Crystal record: YScH6O6 (P-6)

This crystal was built from YH3O3 (P63/m) by replacing 50% of the Y by In in an ordered pattern, then replacing In by Sc.

Method
The geometry is from PBEsol (VASP, 520 eV cutoff) under symmetry constraints. Single-point runs followed with the hybrid HSE06 (VASP). Values from the machine-learned potential MACE-MPA-0 and LAK (VASP) follow a separate relaxation.

Computing times, on virtual CPUs of a shared server
Method | k-points | One run
PBEsol (VASP) | 5×5×8 | 60 s on 1 CPU
LAK (VASP) | 5×5×8 | 3.2 min on 1 CPU
HSE06 (VASP) | 3×3×5 | 7.5 min on 4 CPUs
MACE-MPA-0 | n/a | under 1 s on 1 CPU
One run is the wall time to compute the 14-atom cell from scratch, at fixed geometry with those k-points, plus any analysis of its bands, orbitals and charges, which differs between methods.

Properties
Band gap (eV): PBEsol gives 4.03, HSE06 gives 5.96, LAK gives 4.42
Formation energy (eV/atom): PBEsol gives −1.983, MACE-MPA-0 gives −2.033, LAK gives −2.088
Volume per atom (Å³): PBEsol gives 7.86, MACE-MPA-0 gives 8.39, LAK gives 8.23
Harmonic-mean electron mass (m_e): PBEsol gives 0.579, LAK gives 0.638
Harmonic-mean hole mass (m_e): PBEsol gives 1.03, LAK gives 1.14
Long-wavelength refractive index: PBEsol gives 1.92

In PBEsol the gap is direct; the valence edge is mainly O p; the conduction edge is mainly O p and O s.

Stability
At 0 K, PBEsol finds it unstable against strain.

Structure
The crystal is hexagonal (P-6). Its primitive cell in POSCAR format:
YScH6O6
1.0
6.1881 0 0
-3.0941 5.3591 0
0 0 3.3167
H O Sc Y
6 6 1 1
Direct
0.8798 0.1487 0.25
0.7011 0.866 0.75
0.2689 0.1202 0.25
0.134 0.8352 0.75
0.1648 0.2989 0.75
0.8513 0.7311 0.25
0.5876 0.6848 0.75
0.699 0.0825 0.25
0.3835 0.301 0.25
0.3152 0.9027 0.75
0.0973 0.4124 0.75
0.9175 0.6165 0.25
0.3333 0.6667 0.25
0.6667 0.3333 0.75